Relaxed structures: YCu7O12

One point defect at a time was put into YCu7O12: O vacancy; Cu vacancy (6-fold site); O interstitial. The perfect cell has 40 atoms. Its lattice was held, and the atoms relaxed.

A neutral O vacancy in YCu7O12 (Im-3), 40-atom cell, relaxed in r2SCAN:
39
Lattice="7.2229 0 0 0 -7.2229 0 0 0 -7.2229" pbc="T T T"
O 7.144 -5.044 -6.03
O 7.204 -2.228 -5.988
O 4.827 -3.673 -5.869
O 2.365 -3.628 -5.823
Cu 1.785 -5.418 -5.411
Cu 5.413 -5.427 -5.411
Cu 1.801 -1.826 -5.411
Cu 5.422 -1.784 -5.437
O 5.998 -7.168 -5.019
O 1.239 -0.004 -5.003
O 3.658 -5.864 -4.874
O 3.631 -1.413 -4.849
Cu 0.002 -7.183 -3.611
O 1.4 -4.837 -3.611
O 5.866 -4.765 -3.611
Cu 0.013 -3.576 -3.611
Y 3.638 -3.607 -3.611
O 1.426 -2.376 -3.611
O 5.844 -2.338 -3.611
Cu 3.652 -0.028 -3.611
O 3.631 -1.413 -2.374
O 3.658 -5.864 -2.349
O 5.998 -7.168 -2.204
O 1.239 -0.004 -2.22
Cu 1.785 -5.418 -1.812
Cu 5.413 -5.427 -1.812
Cu 1.801 -1.826 -1.812
Cu 5.422 -1.784 -1.785
O 4.827 -3.673 -1.353
O 2.365 -3.628 -1.4
O 7.144 -5.044 -1.193
O 7.204 -2.228 -1.235
Cu 3.561 -7.201 0
O 2.2 -5.993 0
Cu 3.581 -3.641 0
Cu 7.157 -3.625 0
O 2.175 -1.255 0
O 5.078 -1.023 0
Y 0.103 -0.056 0

A neutral O vacancy in YCu7O12 (Im-3), 40-atom cell, relaxed in PBEsol:
39
Lattice="7.2142 0 0 0 -7.2142 0 0 0 -7.2142" pbc="T T T"
O 7.14 -5.052 -6.03
O 7.2 -2.223 -5.988
O 4.822 -3.656 -5.852
O 2.375 -3.623 -5.808
Cu 1.781 -5.412 -5.405
Cu 5.403 -5.421 -5.401
Cu 1.8 -1.822 -5.407
Cu 5.414 -1.783 -5.433
O 5.992 -7.17 -5.02
O 1.227 -0.005 -5.003
O 3.643 -5.851 -4.862
O 3.622 -1.417 -4.836
Cu 7.211 -7.184 -3.607
O 1.405 -4.823 -3.607
O 5.849 -4.765 -3.607
Cu 0.011 -3.574 -3.607
Y 3.629 -3.598 -3.607
O 1.429 -2.38 -3.607
O 5.829 -2.344 -3.607
Cu 3.638 -0.027 -3.607
O 3.643 -5.851 -2.352
O 3.622 -1.417 -2.378
O 5.992 -7.17 -2.195
O 1.227 -0.005 -2.211
Cu 1.781 -5.412 -1.81
Cu 5.403 -5.421 -1.813
Cu 1.8 -1.822 -1.807
Cu 5.414 -1.783 -1.781
O 4.822 -3.656 -1.363
O 2.375 -3.623 -1.406
O 7.14 -5.052 -1.184
O 7.2 -2.223 -1.227
Cu 3.57 -7.182 0
O 2.198 -5.988 0
Cu 3.584 -3.633 0
Cu 7.152 -3.622 0
O 2.171 -1.239 0
O 5.084 -1.006 0
Y 0.104 -0.056 0

A neutral Cu vacancy (6-fold site) in YCu7O12 (Im-3), 40-atom cell, relaxed in r2SCAN:
{"group": "R-3", "cell": {"a": 10.215, "c": 12.51}, "sites": [["Cu", "3b", 0, 0, 0.5], ["Cu", "9d", 0, 0.5, 0.5], ["Cu", "9e", 0, 0.5, 0], ["Cu", "18f", 0.0021, 0.4972, 0.7497], ["O", "18f", 0.0098, 0.8485, 0.4107], ["O", "18f", 0.0199, 0.846, 0.909], ["O", "18f", 0.0428, 0.7826, 0.7035], ["O", "18f", 0.0476, 0.7907, 0.2034], ["Y", "6c", 0, 0, 0.2285]]}

A neutral Cu vacancy (6-fold site) in YCu7O12 (Im-3), 40-atom cell, relaxed in PBEsol:
{"group": "R-3", "cell": {"a": 10.202, "c": 12.495}, "sites": [["Cu", "3b", 0, 0, 0.5], ["Cu", "9d", 0, 0.5, 0.5], ["Cu", "9e", 0, 0.5, 0], ["Cu", "18f", 0.0025, 0.4978, 0.7493], ["O", "18f", 0.0095, 0.8487, 0.4098], ["O", "18f", 0.0194, 0.8469, 0.9094], ["O", "18f", 0.0431, 0.7842, 0.7038], ["O", "18f", 0.0476, 0.7917, 0.2031], ["Y", "6c", 0, 0, 0.2295]]}

A neutral O interstitial in YCu7O12 (Im-3), 40-atom cell, relaxed in r2SCAN:
41
Lattice="7.2229 0 0 0 -7.2229 0 0 0 -7.2229" pbc="T T T"
Cu 3.61 -7.163 -7.196
Y 7.194 -7.197 -7.212
O 2.181 -1.096 -7.158
Cu 3.727 -3.536 -7.03
O 0.025 -5.023 -6.032
O 0.023 -2.225 -6.002
O 5.004 -3.625 -5.771
O 2.497 -3.58 -5.67
Cu 1.819 -5.425 -5.447
Cu 5.449 -5.437 -5.406
Cu 1.804 -1.785 -5.383
Cu 5.466 -1.785 -5.424
O 5.986 -7.215 -5.034
O 1.213 -0.014 -5.012
O 3.652 -1.404 -4.871
O 3.629 -5.856 -4.844
O 1.261 -4.956 -3.736
Y 3.764 -3.554 -3.713
O 5.804 -4.832 -3.589
Cu 7.214 -3.62 -3.628
O 1.365 -2.367 -3.612
O 5.852 -2.357 -3.589
Cu 3.665 -0.049 -3.635
Cu 7.174 -0.012 -3.642
O 3.624 -5.974 -2.379
O 3.605 -1.44 -2.404
O 1.122 -0.037 -2.23
O 5.939 -0.005 -2.249
Cu 1.755 -5.609 -1.951
O 2.374 -3.96 -1.974
Cu 5.388 -5.419 -1.801
Cu 5.397 -1.802 -1.79
Cu 1.779 -1.685 -1.766
O 7.206 -5.021 -1.263
O 4.824 -3.592 -1.322
O 7.184 -2.192 -1.224
O 2.263 -3.292 -0.832
O 5.021 -5.971 -0.001
O 2.26 -5.905 -0.015
Cu 7.194 -3.619 -0.022
O 4.979 -1.211 0

A neutral O interstitial in YCu7O12 (Im-3), 40-atom cell, relaxed in PBEsol:
41
Lattice="7.2142 0 0 0 -7.2142 0 0 0 -7.2142" pbc="T T T"
Cu 3.607 -7.154 -7.189
Y 7.183 -7.187 -7.2
O 2.171 -1.09 -7.151
Cu 3.727 -3.524 -7.02
O 0.026 -5.024 -6.029
O 0.028 -2.213 -6.003
O 5.003 -3.618 -5.759
O 2.498 -3.582 -5.656
Cu 1.819 -5.42 -5.439
Cu 5.443 -5.429 -5.398
Cu 1.802 -1.787 -5.375
Cu 5.463 -1.781 -5.418
O 5.983 -7.206 -5.04
O 1.206 -0.012 -5.013
O 3.647 -1.411 -4.866
O 3.625 -5.842 -4.833
O 1.252 -4.957 -3.721
Y 3.768 -3.543 -3.712
O 5.788 -4.816 -3.583
Cu 7.206 -3.616 -3.615
O 1.377 -2.376 -3.598
O 5.845 -2.354 -3.586
Cu 3.664 -0.051 -3.635
Cu 7.159 -0.009 -3.642
O 3.618 -5.967 -2.38
O 3.599 -1.45 -2.414
O 1.09 -0.042 -2.211
O 5.924 -0.001 -2.249
O 2.389 -3.963 -1.974
Cu 1.751 -5.611 -1.946
Cu 5.38 -5.408 -1.797
Cu 5.391 -1.797 -1.789
Cu 1.779 -1.675 -1.762
O 7.196 -5.023 -1.253
O 4.817 -3.584 -1.322
O 7.177 -2.185 -1.216
O 2.262 -3.287 -0.843
O 5.02 -5.967 -0.001
O 2.253 -5.901 -0.024
Cu 7.184 -3.615 -0.02
O 4.98 -1.201 0
